Relaxed structures: NiFe

In NiFe, every Ni atom was replaced by Co or Pd. Each began in the structure of NiFe, and the atoms and the lattice relaxed within its symmetry.

PdFe (R-3m), spin-polarized, relaxed in PBEsol (VASP):
{"group": "R-3m", "cell": {"a": 2.668, "c": 12.876}, "sites": [["Fe", "3b", 0, 0, 0.5], ["Pd", "3a", 0, 0, 0]]}

PdFe (R-3m), held on the lattice of NiFe, spin-polarized, relaxed in PBEsol (VASP):
{"group": "R-3m", "cell": {"a": 2.47, "c": 12.207}, "sites": [["Fe", "3b", 0, 0, 0.5], ["Pd", "3a", 0, 0, 0]]}
